Relaxed structures: KO3Cl

Films of KO3Cl with (100) faces were cut to different thicknesses. Each has the bulk's composition, and bare surfaces. The in-plane lattice was held at the bulk's, and all atoms relaxed.

KO3Cl (Pnma), relaxed in PBE (GPAW):
{"group": "Pnma", "cell": {"a": 13.835, "b": 5.729, "c": 4.741}, "sites": [["Cl", "4c", 0.0914, 0.75, 0.9493], ["K", "4c", 0.1472, 0.25, 0.4816], ["O", "4c", 0.0557, 0.75, 0.6476], ["O", "8d", 0.1558, 0.5373, 0.9834]]}

The (100) surface of KO3Cl (Pnma), 6.9 Å film, relaxed in PBE (GPAW):
10
Lattice="5.7293 0 0 0 4.7412 0 0 0 18.3728" pbc="T T F"
O 4.297 4.109 6.591
Cl 4.297 2.646 6.942
O 3.076 2.398 7.822
O 5.518 2.398 7.822
K 1.432 0.042 7.864
K 4.297 2.412 10.508
O 0.211 0.028 10.551
O 2.653 0.028 10.551
Cl 1.432 0.275 11.431
O 1.432 1.739 11.782

The (100) surface of KO3Cl (Pnma), 13.8 Å film, relaxed in PBE (GPAW):
20
Lattice="5.7293 0 0 0 4.7412 0 0 0 25.2858" pbc="T T F"
O 4.297 4.139 6.599
Cl 4.297 2.675 6.954
K 1.432 0.077 7.82
O 3.075 2.43 7.832
O 5.519 2.43 7.832
O 0.215 0.075 10.502
O 2.65 0.075 10.502
K 4.297 2.453 10.571
Cl 1.432 0.237 11.395
O 1.432 1.666 11.889
O 4.297 3.075 13.397
Cl 4.297 4.504 13.89
K 1.432 2.288 14.715
O 3.079 4.666 14.784
O 5.515 4.666 14.784
O 0.211 2.312 17.454
O 2.654 2.312 17.454
K 4.297 4.664 17.466
Cl 1.432 2.066 18.332
O 1.432 0.602 18.687

The (100) surface of KO3Cl (Pnma), 20.7 Å film, relaxed in PBE (GPAW):
30
Lattice="5.7293 0 0 0 4.7412 0 0 0 32.1987" pbc="T T F"
O 4.297 4.118 6.591
Cl 4.297 2.656 6.955
K 1.432 0.061 7.816
O 3.075 2.415 7.834
O 5.519 2.415 7.834
O 0.215 0.064 10.496
O 2.65 0.064 10.496
K 4.297 2.443 10.573
Cl 1.432 0.23 11.388
O 1.432 1.662 11.875
O 4.297 3.07 13.401
Cl 4.297 4.5 13.899
K 1.432 2.283 14.681
O 3.079 4.66 14.791
O 5.515 4.66 14.791
O 0.214 2.289 17.408
O 2.651 2.289 17.408
K 4.297 4.653 17.518
Cl 1.432 2.129 18.3
O 1.432 0.7 18.797
O 4.297 4.032 20.324
Cl 4.297 2.6 20.811
K 1.432 0.073 21.626
O 3.079 2.435 21.703
O 5.515 2.435 21.703
O 0.211 0.045 24.364
O 2.654 0.045 24.364
K 4.297 2.432 24.382
Cl 1.432 0.285 25.244
O 1.432 1.747 25.608
